Relaxed structures from a DFT study of interstitial N in GeO2 (P42/mnm)

They can include metastable forms and reference structures, such as a clean host or a free molecule. Learned potentials proposed many of the starting structures, and made any amorphous part.

A periodic cell (Ge32NO64, charge +1), relaxed in DD-RSH-CAM:
97
Lattice="0 8.8233 -5.7402 8.8233 0 -5.7402 -8.8233 0 -5.7402" pbc="T T T"
O 0.855 7.986 -15.772
O 1.33 5.776 -14.334
O -1.373 7.473 -14.344
O 3.046 7.468 -14.332
O 0.751 3.665 -12.877
O -0.883 5.295 -12.899
Ge -2.189 6.601 -12.891
Ge 2.191 6.625 -12.901
O -3.565 7.979 -12.892
O 0.838 7.979 -12.897
O 5.255 7.981 -12.917
Ge -0.015 0.004 -11.459
O -1.369 3.087 -11.455
Ge -4.419 4.411 -11.454
Ge 4.408 4.427 -11.458
O -3.066 5.778 -11.453
O 1.324 5.782 -11.455
O -5.745 7.487 -11.469
O -1.365 7.477 -11.453
O 3.051 7.457 -11.486
O 1.255 1.439 -11.412
O 2.973 3.159 -11.411
Ge -0.064 4.475 -11.421
Ge -4.328 8.748 -11.343
O 5.354 7.882 -10.187
Ge 6.676 6.559 -10.063
O -0.872 0.84 -10.026
Ge -2.211 2.205 -10.037
Ge 2.18 2.233 -9.989
O -3.585 3.547 -10.013
O 0.815 3.596 -10.008
O 5.251 3.557 -10.031
O -5.266 5.274 -10.025
O -0.875 5.285 -9.999
O 3.572 5.28 -10.027
Ge -6.623 6.623 -10.025
Ge -2.193 6.606 -10.011
Ge 2.206 6.619 -10.037
O -3.533 7.947 -9.967
O 0.866 7.998 -10.013
Ge 4.663 8.577 -8.768
Ge -0.006 0.005 -8.593
Ge 4.392 0.021 -8.574
O -3.029 1.291 -8.619
O 1.337 1.37 -8.577
O 5.768 1.367 -8.591
O -5.834 3.103 -8.559
O -1.375 3.056 -8.591
O 3.042 3.075 -8.577
O 7.462 3.083 -8.593
Ge -4.426 4.418 -8.586
Ge -0.002 4.414 -8.575
Ge 4.407 4.418 -8.593
Ge 8.787 4.45 -8.619
O -3.052 5.754 -8.582
O 1.352 5.783 -8.592
O 5.762 5.785 -8.604
O 3.124 7.425 -8.626
O -1.342 7.463 -8.582
O -5.314 0.838 -7.913
O -0.857 0.851 -7.152
O 3.541 0.871 -7.182
Ge -2.191 2.198 -7.164
Ge 6.611 2.221 -7.16
O -3.605 3.51 -7.157
O 0.853 3.558 -7.154
O 5.257 3.574 -7.156
O -0.839 5.249 -7.154
O -5.27 5.265 -7.155
O 3.56 5.267 -7.152
Ge -2.197 6.609 -7.167
Ge 2.215 6.604 -7.168
O 0.903 8.018 -7.159
Ge 2.194 2.218 -7.14
Ge -6.839 2.431 -7.091
N -5.449 1.039 -6.772
Ge 4.389 0.022 -5.798
O -3.029 5.73 -5.75
O -1.317 7.44 -5.75
Ge 0 0.007 -5.713
O -3.069 1.336 -5.725
O 1.35 1.361 -5.707
O 5.777 1.361 -5.745
O -1.367 3.052 -5.723
O 3.051 3.061 -5.707
Ge 0.021 4.392 -5.731
O 1.361 5.783 -5.725
O 3.617 0.796 -4.38
O -0.864 0.853 -4.285
Ge -2.208 2.215 -4.282
Ge 2.227 2.183 -4.27
O 0.839 3.577 -4.284
O -0.849 5.261 -4.308
O -5.257 0.848 -4.245
Ge -0.006 0.017 -2.846
O 1.294 1.434 -2.82
O -0.855 0.857 -1.413

A periodic cell (Ge32NO64, net moment 1 μB), relaxed in DD-RSH-CAM:
97
Lattice="0 8.8233 -5.7402 8.8233 0 -5.7402 -8.8233 0 -5.7402" pbc="T T T"
Ge -0.013 8.818 -17.195
O 0.821 7.99 -15.782
O 1.245 5.976 -14.429
O -1.368 7.45 -14.342
O 3.076 7.474 -14.336
Ge -0.017 8.816 -14.334
Ge 4.411 8.814 -14.318
O -0.882 5.241 -12.897
Ge -2.228 6.616 -12.895
Ge 2.169 6.622 -12.93
O -3.552 7.949 -12.899
O 0.837 7.989 -12.888
O 5.253 7.978 -12.894
N 0.931 3.281 -12.54
Ge -4.433 4.404 -11.452
Ge 4.396 4.392 -11.462
O 1.314 5.749 -11.481
O -3.074 5.76 -11.455
O 5.72 5.78 -11.482
O -1.363 7.449 -11.457
O 3.039 7.443 -11.479
O -5.752 7.459 -11.468
O 7.436 7.479 -11.482
O -1.415 3.06 -11.433
Ge -0.074 4.402 -11.386
Ge -4.374 8.782 -11.431
Ge -6.625 6.658 -10.053
Ge 6.558 6.652 -10.051
O -0.878 0.851 -10.023
Ge -2.243 2.186 -10.018
Ge 2.214 2.173 -9.99
O 0.833 3.538 -9.971
O -3.574 3.559 -10.023
O 5.276 3.569 -10.018
O -5.304 5.239 -10.016
O 3.539 5.239 -10.033
O -0.88 5.253 -9.999
Ge -2.224 6.61 -10.017
Ge 2.182 6.599 -10.049
O -3.54 7.957 -10.012
O 0.837 7.962 -10.03
O 5.247 7.962 -10.039
Ge 8.646 4.591 -8.737
O -3.084 1.334 -8.585
O 1.352 1.335 -8.57
O 5.777 1.359 -8.583
O -5.673 2.923 -8.579
O -1.383 3.04 -8.587
O 3.063 3.036 -8.574
O 7.467 3.087 -8.596
Ge -4.443 4.378 -8.589
Ge -0.006 4.385 -8.582
Ge 4.401 4.401 -8.591
O -3.082 5.76 -8.59
O 1.34 5.762 -8.604
O 5.752 5.764 -8.601
O 3.052 7.446 -8.603
O -1.365 7.465 -8.588
Ge -0.004 8.818 -8.59
Ge 4.41 8.79 -8.612
O -7.651 3.955 -7.85
O -0.874 0.839 -7.155
O 3.547 0.847 -7.151
Ge -2.22 2.194 -7.152
O 0.851 3.546 -7.178
O -3.567 3.557 -7.15
O 5.251 3.56 -7.152
O -5.317 5.225 -7.172
O -0.866 5.248 -7.175
O 3.548 5.251 -7.159
Ge -2.231 6.613 -7.169
Ge 2.193 6.606 -7.17
O 0.844 7.972 -7.165
O -5.229 0.763 -7.14
Ge -6.507 2.015 -7.091
Ge 2.201 2.188 -7.142
Ge 6.598 2.211 -7.147
Ge 0.006 4.398 -5.786
O 1.336 5.788 -5.753
Ge -0.01 -0.001 -5.719
Ge 4.377 0 -5.728
O -3.064 1.338 -5.715
O 5.741 1.342 -5.72
O 1.341 1.355 -5.709
O -5.686 2.969 -5.667
O -1.373 3.048 -5.736
O 3.049 3.044 -5.714
O -7.386 1.21 -5.636
O 0.801 3.603 -4.382
O -0.939 5.309 -4.4
O -5.231 0.822 -4.261
O 3.54 0.813 -4.291
O -0.858 0.851 -4.28
Ge -2.208 2.212 -4.287
Ge 2.172 2.23 -4.265
O 1.36 1.33 -2.842
O -0.842 0.874 -1.407

A periodic cell (Ge32NO64, charge -1), relaxed in DD-RSH-CAM:
97
Lattice="0 8.8233 -5.7402 8.8233 0 -5.7402 -8.8233 0 -5.7402" pbc="T T T"
O 0.819 7.976 -15.794
O -1.322 7.407 -14.326
Ge -4.359 8.818 -14.346
O 0.914 3.602 -12.919
O -0.829 5.245 -12.905
Ge -2.169 6.601 -12.9
Ge 2.23 6.623 -12.921
O -3.508 7.948 -12.907
O 0.872 7.981 -12.92
O 5.282 7.955 -12.925
O 0.422 1.493 -11.484
O -1.402 3.073 -11.481
Ge -4.402 4.408 -11.481
Ge 0.03 4.375 -11.481
O -3.029 5.752 -11.481
O 1.386 5.783 -11.481
O -5.743 7.479 -11.481
O -1.313 7.452 -11.481
O 3.083 7.479 -11.481
Ge 8.633 8.699 -11.48
Ge 0.016 8.816 -11.48
O -0.829 5.244 -10.057
O -5.251 5.271 -10.056
Ge -6.613 6.649 -10.05
Ge -2.169 6.601 -10.061
O -3.508 7.948 -10.055
Ge -2.199 2.181 -10.038
Ge 2.362 2.267 -10.036
O -3.549 3.563 -10.049
O 0.912 3.601 -10.043
O 5.337 3.609 -10.021
O 3.608 5.31 -10.017
Ge 2.23 6.622 -10.04
Ge 6.621 6.585 -10.006
O 0.872 7.981 -10.041
O 5.282 7.955 -10.037
O -1.085 0.687 -9.926
Ge 0.006 0.021 -8.614
O -3.076 1.398 -8.592
O 1.38 1.373 -8.614
O 5.747 1.398 -8.629
O -1.31 3.043 -8.621
O -5.717 3.072 -8.633
O 3.105 3.073 -8.589
Ge -8.791 4.407 -8.599
Ge -4.38 4.431 -8.624
Ge 0.032 4.407 -8.622
Ge 4.444 4.431 -8.597
O -7.451 5.782 -8.619
O -3.041 5.755 -8.635
O 1.372 5.782 -8.603
O 5.783 5.755 -8.587
O -1.322 7.407 -8.635
O -5.755 7.49 -8.626
O 3.069 7.49 -8.596
Ge -4.359 8.819 -8.616
O -0.838 0.847 -7.165
O 3.58 0.842 -7.18
O -5.124 0.864 -7.205
Ge -2.184 2.223 -7.179
Ge 2.213 2.185 -7.174
Ge 6.625 2.181 -7.184
Ge -6.46 2.268 -7.184
O -3.486 3.609 -7.2
O 0.883 3.57 -7.175
O 5.275 3.563 -7.172
O -0.837 5.249 -7.181
O -5.215 5.311 -7.204
O 3.572 5.272 -7.165
Ge -2.203 6.585 -7.215
Ge 2.21 6.65 -7.171
O 0.818 7.976 -7.167
Ge -4.364 0.002 -5.741
Ge 4.422 0.002 -5.741
O 1.366 1.348 -5.74
O 5.749 1.348 -5.74
N -7.047 1.36 -5.74
O -3.015 1.373 -5.741
O 3.068 3.042 -5.74
O -1.317 3.064 -5.741
O -5.574 3.192 -5.741
Ge 0.023 4.41 -5.74
Ge -4.339 4.465 -5.741
O -3.038 5.77 -5.74
O 1.36 5.787 -5.741
O -1.391 7.384 -5.741
O -0.839 0.847 -4.317
O 3.58 0.842 -4.302
O -5.124 0.865 -4.277
Ge -2.184 2.223 -4.302
Ge 2.213 2.184 -4.306
O 0.883 3.57 -4.306
O -0.837 5.25 -4.3
Ge 0.006 0.022 -2.867
O 1.38 1.373 -2.867
O -1.31 3.043 -2.86
O -1.087 0.685 -1.556

A periodic cell (Ge32NO64, net moment 1 μB), relaxed in HSE06:
97
Lattice="0 8.8233 -5.7402 8.8233 0 -5.7402 -8.8233 0 -5.7402" pbc="T T T"
O 0.879 7.995 -15.773
Ge 0.005 4.444 -14.351
O 1.355 5.788 -14.344
O -1.339 7.473 -14.341
O 0.822 3.652 -12.878
O -0.865 5.288 -12.9
Ge -2.184 6.62 -12.893
Ge 2.22 6.628 -12.913
O -3.525 7.993 -12.894
O 0.869 7.981 -12.899
O 5.284 7.984 -12.916
Ge 0.016 0.019 -11.462
O -1.344 3.074 -11.453
Ge -4.4 4.411 -11.459
Ge 4.427 4.416 -11.456
O -3.055 5.784 -11.457
O 1.334 5.779 -11.469
O 3.081 7.449 -11.492
O -5.721 7.489 -11.483
O -1.331 7.477 -11.454
O 1.265 1.443 -11.407
O 2.975 3.21 -11.375
Ge -0.039 4.454 -11.431
Ge 2.213 6.577 -10.052
Ge 6.68 6.58 -10.053
O 5.36 7.926 -10.147
O -0.874 0.84 -10.017
Ge -2.206 2.199 -10.025
Ge 2.198 2.238 -9.991
O -3.549 3.558 -10.019
O 0.823 3.588 -10.002
O 5.294 3.557 -10.023
O 3.588 5.249 -10.043
O -5.252 5.276 -10.031
O -0.876 5.28 -10.011
Ge -6.593 6.636 -10.049
Ge -2.19 6.626 -10.018
O -3.529 7.981 -10.002
O 0.905 7.999 -10.014
O 3.184 7.252 -8.687
Ge 4.593 8.637 -8.736
Ge 0.011 0.011 -8.591
Ge 4.419 0.027 -8.585
O -3.067 1.323 -8.592
O 1.344 1.374 -8.574
O 5.79 1.369 -8.587
O -5.766 3.081 -8.58
O -1.361 3.054 -8.584
O 3.064 3.079 -8.57
O 7.501 3.079 -8.584
Ge -4.407 4.417 -8.59
Ge -0.001 4.419 -8.578
Ge 4.428 4.419 -8.595
O -3.051 5.769 -8.588
O 1.331 5.762 -8.595
O 5.774 5.785 -8.602
O -5.745 7.477 -8.605
O -1.324 7.476 -8.59
O -5.602 0.455 -7.855
O -0.845 0.852 -7.152
O 3.555 0.867 -7.178
Ge 6.632 2.217 -7.152
O 0.87 3.563 -7.152
O 5.291 3.571 -7.156
O -5.258 5.266 -7.165
O -0.845 5.258 -7.154
Ge -2.18 6.622 -7.168
Ge 2.243 6.613 -7.189
O 0.914 8.011 -7.172
Ge -2.187 2.201 -7.148
Ge 2.211 2.224 -7.14
Ge -6.724 2.396 -7.089
O -3.567 3.534 -7.147
O 3.568 5.246 -7.146
N -5.344 1.133 -6.804
Ge 4.405 0.014 -5.786
Ge -4.342 0.016 -5.65
Ge 0.023 0.006 -5.712
O -2.998 1.35 -5.694
O 1.358 1.366 -5.712
O 5.777 1.362 -5.736
O -1.324 3.071 -5.721
O 3.077 3.057 -5.708
Ge 0.037 4.411 -5.728
O -3.027 5.751 -5.742
O 1.367 5.792 -5.739
O -1.298 7.453 -5.743
O 3.605 0.809 -4.376
O -0.843 0.852 -4.284
Ge -2.166 2.225 -4.277
Ge 2.24 2.181 -4.262
O 0.881 3.597 -4.292
O -0.837 5.27 -4.299
O -5.252 0.88 -4.234
Ge 0.03 0.033 -2.848
O 1.245 1.499 -2.836
O -0.853 0.852 -1.409

A periodic cell (Ge32NO64, charge +1), relaxed in DD-RSH-CAM:
97
Lattice="0 8.8233 -5.7402 8.8233 0 -5.7402 -8.8233 0 -5.7402" pbc="T T T"
Ge 0.003 8.808 -17.198
O 0.84 7.955 -15.768
O 1.287 5.81 -14.366
O -1.35 7.449 -14.344
O 3.06 7.452 -14.332
Ge 0.004 8.817 -14.333
Ge 4.414 8.821 -14.315
O -0.847 5.256 -12.892
Ge -2.223 6.634 -12.891
Ge 2.197 6.632 -12.908
O -3.529 7.94 -12.899
O 0.852 7.968 -12.892
O 5.251 7.986 -12.894
N 1.038 3.372 -12.512
O -1.342 3.076 -11.465
Ge -4.412 4.405 -11.453
Ge 4.427 4.408 -11.459
O 1.334 5.748 -11.47
O -3.046 5.758 -11.453
O 5.728 5.795 -11.49
O -5.736 7.453 -11.455
O -1.346 7.457 -11.453
O 3.05 7.452 -11.465
O 7.441 7.505 -11.49
Ge -4.348 8.76 -11.421
Ge -0.084 4.487 -11.343
Ge 6.559 6.676 -10.063
O -0.84 0.855 -10.031
Ge -2.203 2.197 -10.022
Ge 2.232 2.179 -9.989
O -3.547 3.558 -10.026
O 0.846 3.564 -9.986
O 5.284 3.572 -10.026
O -5.277 5.237 -10.013
O 3.557 5.249 -10.032
O -0.879 5.288 -9.968
Ge -6.618 6.616 -10.037
Ge -2.218 6.63 -10.011
Ge 2.212 6.611 -10.025
O -3.537 7.95 -9.999
O 0.854 7.96 -10.025
O 5.26 7.973 -10.048
Ge 8.572 4.658 -8.768
O -3.05 1.329 -8.593
O 1.37 1.337 -8.577
O 5.786 1.356 -8.591
O -5.705 2.978 -8.56
O -1.356 3.045 -8.591
O 3.074 3.041 -8.577
O 7.44 3.121 -8.619
Ge -4.405 4.395 -8.586
Ge 0.02 4.391 -8.574
Ge 4.418 4.406 -8.593
O -3.07 5.772 -8.582
O 1.366 5.767 -8.592
O 5.785 5.762 -8.604
O -1.36 7.481 -8.582
O 3.081 7.458 -8.594
Ge 0.015 8.817 -8.586
Ge 4.448 8.785 -8.619
O -7.921 3.574 -7.912
O -0.845 0.838 -7.156
O 3.558 0.853 -7.154
Ge -2.199 2.191 -7.16
Ge 6.603 2.214 -7.163
O 0.871 3.541 -7.182
O -3.557 3.554 -7.153
O 5.269 3.56 -7.152
O -5.315 5.217 -7.159
O -0.844 5.254 -7.177
O 3.573 5.256 -7.156
Ge -2.215 6.626 -7.167
Ge 2.221 6.61 -7.16
O 0.858 7.97 -7.155
O -5.163 0.747 -7.137
Ge -6.395 1.981 -7.091
Ge 2.217 2.193 -7.14
Ge 0.022 4.39 -5.798
Ge 0.007 0 -5.714
Ge 4.39 0.019 -5.731
O -7.384 1.252 -5.67
O -3.042 1.325 -5.715
O 1.361 1.351 -5.707
O 5.779 1.359 -5.723
O -5.666 2.973 -5.672
O -1.365 3.05 -5.745
O 3.062 3.05 -5.708
O 1.36 5.777 -5.745
O 0.794 3.615 -4.38
O -0.943 5.353 -4.447
O -5.227 0.816 -4.267
O 3.572 0.835 -4.285
O -0.826 0.865 -4.273
Ge -2.201 2.207 -4.297
Ge 2.185 2.229 -4.27
O 1.423 1.309 -2.819
O -0.807 0.902 -1.417

A periodic cell (Ge32NO64, atomic moments summing to 0.8 μB), relaxed in r2SCAN:
97
Lattice="0 8.8233 -5.7402 8.8233 0 -5.7402 -8.8233 0 -5.7402" pbc="T T T"
O 0.772 7.809 -15.684
Ge 0.007 4.447 -14.356
O -1.371 7.445 -14.312
Ge -0.005 8.793 -14.301
O 1.009 3.785 -12.986
O -0.879 5.263 -12.901
Ge -2.207 6.612 -12.884
Ge 2.219 6.608 -12.902
O 0.865 7.948 -12.876
O -3.557 7.972 -12.89
O 5.302 7.951 -12.888
O -1.279 3.015 -11.474
Ge -4.385 4.409 -11.473
Ge 0.04 4.411 -11.496
Ge 4.43 4.408 -11.458
O 5.744 5.741 -11.468
O -3.058 5.771 -11.458
O -5.767 7.5 -11.453
O -1.327 7.468 -11.462
O 3.091 7.458 -11.464
Ge 4.426 8.811 -11.458
O 1.354 5.784 -11.449
Ge 8.716 8.634 -11.395
Ge 0.007 8.808 -11.445
N 1.268 1.067 -11.103
O -0.956 0.76 -9.976
Ge -2.19 2.191 -10.024
Ge 2.273 2.192 -9.96
O 0.903 3.54 -10.048
O -3.489 3.581 -10.049
O 5.296 3.552 -10.018
O -0.845 5.237 -10.047
O 3.554 5.249 -10.022
O -5.236 5.284 -10.048
Ge -6.599 6.612 -10.023
Ge -2.164 6.618 -10.035
Ge 2.218 6.621 -10.022
Ge 6.576 6.572 -9.996
O -3.522 7.958 -10.027
O 0.879 7.973 -10.01
O 5.277 7.956 -10.016
O -5.654 3.1 -8.728
Ge -4.414 0.008 -8.586
O -3.092 1.369 -8.583
O 5.765 1.356 -8.589
O -1.317 3.036 -8.596
O 3.096 3.054 -8.563
Ge -4.349 4.449 -8.618
Ge 0.025 4.394 -8.612
Ge 4.426 4.402 -8.583
O 5.736 5.748 -8.57
O -7.449 5.773 -8.61
O -3.045 5.764 -8.608
O 1.359 5.752 -8.594
O -1.308 7.437 -8.597
O -5.729 7.474 -8.589
O 3.075 7.474 -8.584
Ge -4.372 8.804 -8.581
O 1.358 1.322 -8.544
Ge -6.44 2.393 -7.299
O 3.576 0.842 -7.153
O -5.288 0.881 -7.151
Ge -2.195 2.196 -7.156
Ge 2.215 2.182 -7.151
Ge 6.648 2.174 -7.151
O 0.881 3.549 -7.17
O -3.542 3.551 -7.166
O 5.307 3.552 -7.156
O -5.265 5.242 -7.169
O -0.858 5.242 -7.173
O 3.561 5.265 -7.154
Ge -2.202 6.586 -7.177
Ge 2.212 6.614 -7.155
O -0.868 0.833 -7.141
O 0.858 7.949 -7.143
O -7.843 1.754 -6.422
Ge -4.394 0.005 -5.715
O 1.342 1.337 -5.744
O -3.058 1.354 -5.716
O 5.751 1.358 -5.712
O -5.724 3.039 -5.711
O -1.33 3.051 -5.725
O 3.09 3.052 -5.743
Ge 0.013 4.403 -5.74
O 1.353 5.759 -5.728
O -1.384 7.365 -5.703
O -0.855 0.842 -4.276
O 3.559 0.844 -4.299
O -5.208 0.859 -4.259
Ge -2.182 2.201 -4.277
Ge 2.202 2.194 -4.349
O 0.883 3.576 -4.314
O -0.881 5.246 -4.298
O 1.389 1.392 -2.928
Ge 0.034 0.028 -2.825
O -1.283 3.023 -2.835
O -0.985 0.69 -1.394
